Li4NBr (P-43m)

This crystal was derived from H4NBr (P-43m) by replacing H by Li.

VASP relaxed the cell in PBEsol, with PBE PAW potentials (Li_sv, N, Br), a 520 eV cutoff, Gaussian smearing of 0.02 eV. That geometry also served for the hybrid HSE06 (PySCF). A copy was also relaxed with the machine-learned potential PET-OMat-S.

Computing times, on virtual CPUs of a shared server
Method | k-points | One run
PBEsol (VASP) | 4×4×4 | not given
HSE06 (PySCF) | 2×2×2 | 5.9 min on 1 CPU
PET-OMat-S | n/a | under 1 s on 1 CPU
One run is the wall time to compute the 6-atom cell from scratch, at fixed geometry with those k-points, plus any analysis of its bands, orbitals and charges, which differs between methods.

A machine-learned potential finds that this structure, once disturbed, distorts and gains at least 159 meV per atom. The formation energy's elemental references include the Br2 molecule.

The crystal is cubic (P-43m). Its primitive cell in extended XYZ format, in Å:
6
Lattice="4.9496 0 0 0 4.9496 0 0 0 4.9496" pbc="T T T"
Li 1.041 1.041 3.909
Li 1.041 3.909 1.041
Li 3.909 1.041 1.041
Li 3.909 3.909 3.909
N 0 0 0
Br 2.475 2.475 2.475

Band gap (eV): PBEsol gives 0.69, HSE06 gives 1.44
Formation energy (eV/atom): PBEsol gives −0.556, PET-OMat-S gives −0.590
Volume per atom (Å³): PBEsol gives 20.21, PET-OMat-S gives 20.73
Harmonic-mean electron mass (m_e): PBEsol gives 0.279
Highest TO phonon at Γ (cm⁻¹): PBEsol gives 733, PET-OMat-S gives 735

In PBEsol the gap is nearly direct; the valence edge is mainly N p; the conduction edge is mainly Br s, Li s and N s. Local-orbital revPBE in the program SIESTA disagrees on the volume per atom, giving 22.45 Å³.

At 0 K, PBEsol finds it unstable against strain.